Relaxed structures: Ga2Ge2O7

Films of Ga2Ge2O7 with (010) faces were cut to different thicknesses. Each has the bulk's composition, and bare surfaces. Indices refer to the conventional cell of the ordered crystal (P21/c). The in-plane lattice was held at the bulk's, and all atoms relaxed.

Ga2Ge2O7 (P21/c), relaxed in PBEsol:
{"group": "P2_1/c", "cell": {"a": 4.992, "b": 9.702, "c": 5.593, "beta": 103.02}, "sites": [["Ga", "4e", 0.3401, 0.6855, 0.1577], ["Ge", "4e", 0.158, 0.1035, 0.8222], ["O", "2a", 0, 0, 0], ["O", "4e", 0.0993, 0.72, 0.8275], ["O", "4e", 0.3087, 0.0019, 0.6358], ["O", "4e", 0.4203, 0.2107, 0.001]]}

Ga2Ge2O7 (P21/c), relaxed in r2SCAN:
{"group": "P2_1/c", "cell": {"a": 4.984, "b": 9.689, "c": 5.583, "beta": 103.08}, "sites": [["Ga", "4e", 0.3407, 0.6859, 0.1564], ["Ge", "4e", 0.1577, 0.1033, 0.823], ["O", "2a", 0, 0, 0], ["O", "4e", 0.1005, 0.7186, 0.8253], ["O", "4e", 0.3072, 0.0012, 0.6384], ["O", "4e", 0.4201, 0.2095, 0.0006]]}

Ga2Ge2O7 (P21/c), relaxed in r2SCAN+D3(BJ)-ATM:
{"group": "P2_1/c", "cell": {"a": 4.977, "b": 9.665, "c": 5.562, "beta": 102.99}, "sites": [["Ga", "4e", 0.3416, 0.6852, 0.1555], ["Ge", "4e", 0.1574, 0.1038, 0.8227], ["O", "2a", 0, 0, 0], ["O", "4e", 0.1007, 0.7194, 0.8253], ["O", "4e", 0.3072, 0.0021, 0.6365], ["O", "4e", 0.4194, 0.2097, 0.002]]}

The (010) surface of Ga2Ge2O7 (P21/c), 4.9 Å film, relaxed in HSE06:
11
Lattice="5.615 -0.0092 0 -1.1374 4.8577 0 0 0 17.2684" pbc="T T F"
O 2.988 1.883 6.709
O -0.244 4.289 6.66
Ge 1.815 0.744 7.414
Ga 4.489 2.796 7.358
O 0.396 1.727 8.062
O 2.808 -0.005 8.634
O 4.082 3.121 9.206
Ga -0.011 2.052 9.911
Ge 2.663 4.104 9.854
O 4.722 0.559 10.608
O 1.49 2.965 10.559

The (010) surface of Ga2Ge2O7 (P21/c), 4.9 Å film, relaxed in PBEsol:
11
Lattice="5.5935 0.0001 0 -1.125 4.8637 0 0 0 17.2684" pbc="T T F"
O -0.245 4.295 6.622
O 2.972 1.904 6.675
Ge 1.809 0.745 7.398
Ga 4.468 2.815 7.354
O 0.387 1.732 8.057
O 2.797 0 8.634
O 4.082 3.132 9.211
Ga 0.001 2.048 9.914
Ge 2.66 4.118 9.871
O 4.713 0.569 10.647
O 1.497 2.96 10.594

The (010) surface of Ga2Ge2O7 (P21/c), 4.9 Å film, relaxed in r2SCAN:
11
Lattice="5.5828 -0.0029 0 -1.1255 4.8558 0 0 0 17.2684" pbc="T T F"
O -0.243 4.288 6.646
O 2.968 1.894 6.698
Ge 1.804 0.745 7.407
Ga 4.463 2.804 7.356
O 0.391 1.727 8.061
O 2.791 -0.001 8.634
O 4.067 3.126 9.207
Ga -0.006 2.049 9.913
Ge 2.653 4.108 9.861
O 4.7 0.565 10.622
O 1.489 2.959 10.571

The (010) surface of Ga2Ge2O7 (P21/c), 4.9 Å film, relaxed in r2SCAN+D3(BJ)-ATM:
11
Lattice="5.5625 -0.0001 0 -1.1189 4.8492 0 0 0 17.2684" pbc="T T F"
O -0.24 4.282 6.642
O 2.959 1.892 6.693
Ge 1.798 0.744 7.404
Ga 4.448 2.803 7.355
O 0.39 1.724 8.062
O 2.781 0 8.634
O 4.054 3.125 9.206
Ga -0.005 2.046 9.914
Ge 2.646 4.105 9.864
O 4.684 0.567 10.627
O 1.485 2.957 10.575

The (010) surface of Ga2Ge2O7 (P21/c), 9.7 Å film, relaxed in HSE06:
22
Lattice="5.615 -0.0092 0 -1.1374 4.8577 0 0 0 22.1197" pbc="T T F"
O -0.176 4.269 6.592
O 3.079 1.696 6.955
Ga 4.561 2.8 7.446
Ge 1.737 0.695 7.524
O 0.404 1.737 8.344
O 4.018 3.696 8.898
O 1.152 4.687 8.936
Ge 2.611 4.189 9.696
Ga 0.356 1.773 10.331
O 4.295 0.703 10.645
O 2.023 2.85 10.666
O 1.487 0.708 11.475
O 4.83 2.845 11.454
Ga 3.164 1.769 11.789
Ge -0.197 4.194 12.424
O 1.21 3.701 13.221
O 3.96 4.683 13.184
O 3.211 1.732 13.776
Ge 4.544 0.69 14.596
Ga 1.753 2.805 14.673
O 0.271 1.701 15.165
O 2.631 4.264 15.528

The (010) surface of Ga2Ge2O7 (P21/c), 9.7 Å film, relaxed in PBEsol:
22
Lattice="5.5935 0.0001 0 -1.125 4.8637 0 0 0 22.1197" pbc="T T F"
O -0.165 4.267 6.551
O 3.081 1.695 6.929
Ga 4.549 2.813 7.438
Ge 1.734 0.688 7.508
O 0.398 1.747 8.331
O 4.041 3.731 8.9
O 1.115 4.684 8.952
Ge 2.607 4.202 9.689
Ga 0.357 1.779 10.318
O 4.287 0.716 10.645
O 2.009 2.861 10.67
O 4.805 2.861 11.449
O 1.491 0.716 11.475
Ga 3.154 1.779 11.802
Ge -0.189 4.202 12.43
O 1.245 3.731 13.22
O 3.912 4.684 13.167
O 3.195 1.747 13.789
Ge 4.531 0.689 14.611
Ga 1.752 2.812 14.681
O 0.284 1.695 15.191
O 2.632 4.267 15.569

The (010) surface of Ga2Ge2O7 (P21/c), 9.7 Å film, relaxed in r2SCAN:
22
Lattice="5.5828 -0.0029 0 -1.1255 4.8558 0 0 0 22.1197" pbc="T T F"
O -0.168 4.265 6.574
O 3.07 1.696 6.952
Ga 4.543 2.805 7.442
Ge 1.727 0.692 7.517
O 0.399 1.74 8.338
O 4.017 3.706 8.901
O 1.13 4.684 8.943
Ge 2.6 4.193 9.692
Ga 0.354 1.775 10.324
O 4.274 0.709 10.642
O 2.007 2.854 10.664
O 1.482 0.711 11.477
O 4.799 2.853 11.456
Ga 3.145 1.774 11.795
Ge -0.191 4.194 12.427
O 1.225 3.707 13.219
O 3.922 4.682 13.177
O 3.19 1.739 13.782
Ge 4.519 0.691 14.603
Ga 1.752 2.806 14.677
O 0.279 1.697 15.168
O 2.623 4.263 15.545

The (010) surface of Ga2Ge2O7 (P21/c), 9.7 Å film, relaxed in r2SCAN+D3(BJ)-ATM:
22
Lattice="5.5625 -0.0001 0 -1.1189 4.8492 0 0 0 22.1197" pbc="T T F"
O -0.167 4.26 6.572
O 3.061 1.696 6.949
Ga 4.528 2.804 7.441
Ge 1.721 0.692 7.516
O 0.397 1.738 8.337
O 4.01 3.699 8.905
O 1.127 4.68 8.943
Ge 2.594 4.188 9.695
Ga 0.352 1.774 10.321
O 4.261 0.71 10.645
O 1.997 2.853 10.664
O 1.479 0.71 11.475
O 4.779 2.853 11.455
Ga 3.133 1.774 11.798
Ge -0.187 4.188 12.425
O 1.229 3.699 13.214
O 3.909 4.68 13.177
O 3.178 1.738 13.783
Ge 4.502 0.692 14.604
Ga 1.746 2.804 14.679
O 0.279 1.696 15.171
O 2.614 4.26 15.547

The (010) surface of Ga2Ge2O7 (P21/c), 14.6 Å film, relaxed in HSE06:
33
Lattice="5.615 -0.0092 0 -1.1374 4.8577 0 0 0 26.9709" pbc="T T F"
O -0.082 4.165 6.595
O 3.224 1.603 6.925
Ga 4.728 2.666 7.447
Ge 1.905 0.572 7.499
O 0.581 1.583 8.348
O 1.419 4.466 8.792
O 4.231 3.407 9.009
Ge 2.81 4.043 9.685
Ga 0.489 1.678 10.353
O 4.467 0.593 10.6
O 2.134 2.783 10.722
O 1.664 0.483 11.331
O -0.616 2.754 11.552
Ga 3.298 1.641 11.694
Ge 0.044 4.103 12.489
O 0 0 13.485
O 3.198 1.39 13.479
O 1.28 3.459 13.492
Ge 4.434 0.746 14.482
Ga 1.18 3.207 15.277
O 5.093 2.094 15.419
O 2.814 4.366 15.64
O 2.344 2.065 16.249
O 0.01 4.256 16.371
Ga 3.989 3.17 16.618
Ge 1.668 0.806 17.286
O 0.247 1.442 17.962
O 3.059 0.383 18.179
O 3.896 3.266 18.623
Ga -0.251 2.183 19.523
Ge 2.573 4.276 19.472
O 1.253 3.246 20.046
O 4.56 0.684 20.376

The (010) surface of Ga2Ge2O7 (P21/c), 14.6 Å film, relaxed in PBEsol:
33
Lattice="5.5935 0.0001 0 -1.125 4.8637 0 0 0 26.9709" pbc="T T F"
O -0.107 4.165 6.567
O 3.215 1.611 6.917
Ge 1.905 0.551 7.492
Ga 4.718 2.669 7.457
O 0.573 1.559 8.351
O 1.432 4.37 8.739
O 4.282 3.378 9.068
Ge 2.824 4.035 9.69
Ga 0.473 1.693 10.344
O 4.446 0.601 10.601
O 2.108 2.799 10.752
O 1.668 0.469 11.289
O -0.623 2.736 11.586
Ga 3.273 1.641 11.712
Ge 0.067 4.109 12.486
O 0 0 13.485
O 3.124 1.388 13.502
O 1.345 3.476 13.468
Ge 4.401 0.755 14.485
Ga 1.195 3.223 15.259
O 5.092 2.128 15.385
O 2.801 4.395 15.682
O 2.361 2.065 16.219
O 0.022 4.262 16.37
Ga 3.996 3.171 16.627
Ge 1.645 0.829 17.281
O 0.186 1.486 17.903
O 3.036 0.494 18.232
O 3.895 3.305 18.62
Ga -0.249 2.195 19.513
Ge 2.564 4.313 19.479
O 1.254 3.253 20.054
O 4.576 0.699 20.404

The (010) surface of Ga2Ge2O7 (P21/c), 14.6 Å film, relaxed in r2SCAN:
33
Lattice="5.5828 -0.0029 0 -1.1255 4.8558 0 0 0 26.9709" pbc="T T F"
O -0.096 4.159 6.59
O 3.208 1.607 6.936
Ge 1.896 0.559 7.5
Ga 4.71 2.663 7.459
O 0.574 1.565 8.355
O 1.426 4.414 8.767
O 4.247 3.384 9.048
Ge 2.809 4.032 9.693
Ga 0.474 1.682 10.352
O 4.437 0.593 10.606
O 2.109 2.787 10.737
O 1.656 0.47 11.311
O -0.622 2.738 11.58
Ga 3.266 1.638 11.709
Ge 0.056 4.099 12.488
O 0 0 13.485
O 3.142 1.386 13.496
O 1.316 3.467 13.475
Ge 4.402 0.754 14.483
Ga 1.191 3.215 15.261
O 5.08 2.115 15.391
O 2.801 4.382 15.66
O 2.348 2.066 16.234
O 0.021 4.26 16.365
Ga 3.983 3.17 16.619
Ge 1.648 0.821 17.277
O 0.21 1.469 17.923
O 3.032 0.439 18.204
O 3.883 3.288 18.616
Ga -0.252 2.19 19.512
Ge 2.562 4.294 19.471
O 1.25 3.246 20.035
O 4.554 0.694 20.381

The (010) surface of Ga2Ge2O7 (P21/c), 14.6 Å film, relaxed in r2SCAN+D3(BJ)-ATM:
33
Lattice="5.5625 -0.0001 0 -1.1189 4.8492 0 0 0 26.9709" pbc="T T F"
O -0.11 4.159 6.596
O 3.187 1.616 6.942
Ge 1.881 0.561 7.506
Ga 4.685 2.666 7.468
O 0.564 1.563 8.363
O 1.425 4.4 8.759
O 4.237 3.376 9.067
Ge 2.798 4.03 9.704
Ga 0.462 1.687 10.355
O 4.412 0.599 10.613
O 2.09 2.792 10.746
O 1.647 0.472 11.307
O -0.628 2.735 11.591
Ga 3.244 1.644 11.72
Ge 0.06 4.096 12.487
O 0 0 13.485
O 3.118 1.386 13.505
O 1.325 3.463 13.466
Ge 4.384 0.754 14.484
Ga 1.199 3.206 15.251
O 5.072 2.114 15.38
O 2.797 4.377 15.664
O 2.354 2.058 16.224
O 0.031 4.25 16.357
Ga 3.982 3.162 16.616
Ge 1.646 0.819 17.267
O 0.206 1.473 17.904
O 3.019 0.449 18.212
O 3.879 3.286 18.608
Ga -0.242 2.183 19.503
Ge 2.562 4.288 19.465
O 1.257 3.233 20.029
O 4.553 0.69 20.375
